Co4Pt5Ni (P2/m)

The starting structure is that of CoPt (P4/mmm), with 1/5 of the Co replaced by Ni in one ordered arrangement.

The geometry is from PBEsol (VASP, 500 eV cutoff) under symmetry constraints. Single-point runs followed with r2SCAN (VASP). Values from the machine-learned potential PET-OMat-S follow a separate relaxation.

Computing times, on virtual CPUs of a shared Intel Xeon server
Method | k-points | One run
PBEsol (VASP) | 7×11×3 | not given
r2SCAN (VASP) | 7×11×3 | not given
PET-OMat-S | n/a | under 1 s on 1 CPU
PBEsol+DMFT (w2dynamics) | 14×8×4 | 13 min on 16 CPUs
One run is the wall time to compute the 10-atom cell from scratch, at fixed geometry with those k-points, plus any analysis of its bands, orbitals and charges, which differs between methods. DMFT's k-points and times are for primitive cells, which can have fewer atoms, and one run covers its bands and all the iterations of its loop.

The density of states is a broadened average over interpolated bands, and can be 20% or more from the value at the Fermi level itself. The spins were started parallel, and another order may lie lower.

data_Co4Pt5Ni
_symmetry_space_group_name_H-M 'P2/m'
_symmetry_Int_Tables_number 10
_cell_length_a 4.513
_cell_length_b 2.658
_cell_length_c 10.819
_cell_angle_alpha 90
_cell_angle_beta 96.19
_cell_angle_gamma 90
loop_
_atom_site_label
_atom_site_fract_x
_atom_site_fract_y
_atom_site_fract_z
Co1 0.0936 0 0.2979
Co2 0.7076 0 0.1043
Ni1 0.5 0 0.5
Pt1 0.5962 0.5 0.3
Pt2 0 0.5 0.5
Pt3 0.2049 0.5 0.0979

At 0 K, PET-OMat-S finds no imaginary vibration in a supercell of 80 atoms.

Property | Method and value
Formation energy (eV/atom) | PBEsol gives −0.083, PET-OMat-S gives −0.096
Spin moment per atom (μB) | PBEsol gives 0.98, r2SCAN gives 1.09
Volume per atom (Å³) | PBEsol gives 12.90, PET-OMat-S gives 13.42
Bulk modulus (GPa) | PET-OMat-S gives 164
Density of states at E_F (states/eV per atom) | PBEsol gives 1.09, r2SCAN gives 0.75

It has no band gap in PBEsol, and the states at the Fermi level are mainly Co d and Pt d. The force field EAM disagrees on the bulk modulus, giving 231 GPa. Dynamical mean-field theory (PBEsol+DMFT in w2dynamics; U = 7.3 eV and J = 0.88 eV on Co d; U = 8.5 eV and J = 0.93 eV on Ni d) describes the paramagnet at 600 K. Such results depend on U and J. The paramagnet is a metal whose quasiparticles are damped, so its mass enhancement is rough. It has a mass enhancement of 2.6 and unscreened d moments of up to 1.3 μB.